Relaxed structures: Sc2CO

One point defect at a time was put into Sc2CO: Sc vacancy (next to 2 C and 3 O); Li interstitial; Cu interstitial. The perfect cell has 32 atoms. Its lattice was held, and the atoms relaxed.

A neutral Sc vacancy (next to 2 C and 3 O) in Sc2CO (P-6m2), 32-atom cell, relaxed in PBE (VASP):
{"group": "P-6m2", "cell": {"a": 7.624, "c": 9.026}, "sites": [["C", "2g", 0, 0, 0.2705], ["C", "6n", 0.5005, 0.001, 0.2515], ["O", "1e", "2/3", "1/3", 0], ["O", "1f", "2/3", "1/3", 0.5], ["O", "3j", 0.1852, 0.3705, 0], ["O", "3k", 0.1696, 0.3392, 0.5], ["Sc", "1b", 0, 0, 0.5], ["Sc", "2i", "2/3", "1/3", 0.2516], ["Sc", "3j", 0.0026, 0.5013, 0], ["Sc", "3k", 0.0054, 0.5027, 0.5], ["Sc", "6n", 0.1647, 0.3293, 0.241]]}

A neutral Li interstitial in Sc2CO (P-6m2), 32-atom cell, relaxed in PBE (VASP):
{"group": "P3m1", "cell": {"a": 7.624, "c": 9.026}, "sites": [["C", "1c", "2/3", "1/3", 0.2226], ["C", "1c", "2/3", "1/3", 0.7226], ["C", "3d", 0.1618, 0.3235, 0.2225], ["C", "3d", 0.1667, 0.3334, 0.7225], ["Li", "1a", 0, 0, 0.2223], ["O", "1b", "1/3", "2/3", 0.471], ["O", "1b", "1/3", "2/3", 0.974], ["O", "3d", 0.3373, 0.1686, 0.9707], ["O", "3d", 0.3373, 0.1687, 0.4743], ["Sc", "1b", "1/3", "2/3", 0.2226], ["Sc", "1b", "1/3", "2/3", 0.7225], ["Sc", "1c", "2/3", "1/3", 0.4784], ["Sc", "1c", "2/3", "1/3", 0.9667], ["Sc", "3d", 0.1663, 0.3326, 0.4737], ["Sc", "3d", 0.1663, 0.3327, 0.9714], ["Sc", "3d", 0.3329, 0.1664, 0.7226], ["Sc", "3d", 0.3526, 0.1763, 0.2226]]}

A neutral Cu interstitial in Sc2CO (P-6m2), 32-atom cell, relaxed in PBE (VASP):
{"group": "P3m1", "cell": {"a": 7.624, "c": 9.026}, "sites": [["C", "1c", "2/3", "1/3", 0.2226], ["C", "1c", "2/3", "1/3", 0.7225], ["C", "3d", 0.1609, 0.3217, 0.2225], ["C", "3d", 0.1666, 0.3332, 0.7225], ["Cu", "1a", 0, 0, 0.2222], ["O", "1b", "1/3", "2/3", 0.4707], ["O", "1b", "1/3", "2/3", 0.9743], ["O", "3d", 0.3403, 0.1702, 0.4761], ["O", "3d", 0.3404, 0.1702, 0.969], ["Sc", "1b", "1/3", "2/3", 0.2225], ["Sc", "1b", "1/3", "2/3", 0.7226], ["Sc", "1c", "2/3", "1/3", 0.4799], ["Sc", "1c", "2/3", "1/3", 0.9653], ["Sc", "3d", 0.1648, 0.3297, 0.9712], ["Sc", "3d", 0.1649, 0.3297, 0.474], ["Sc", "3d", 0.3337, 0.1668, 0.7226], ["Sc", "3d", 0.3583, 0.1792, 0.2226]]}
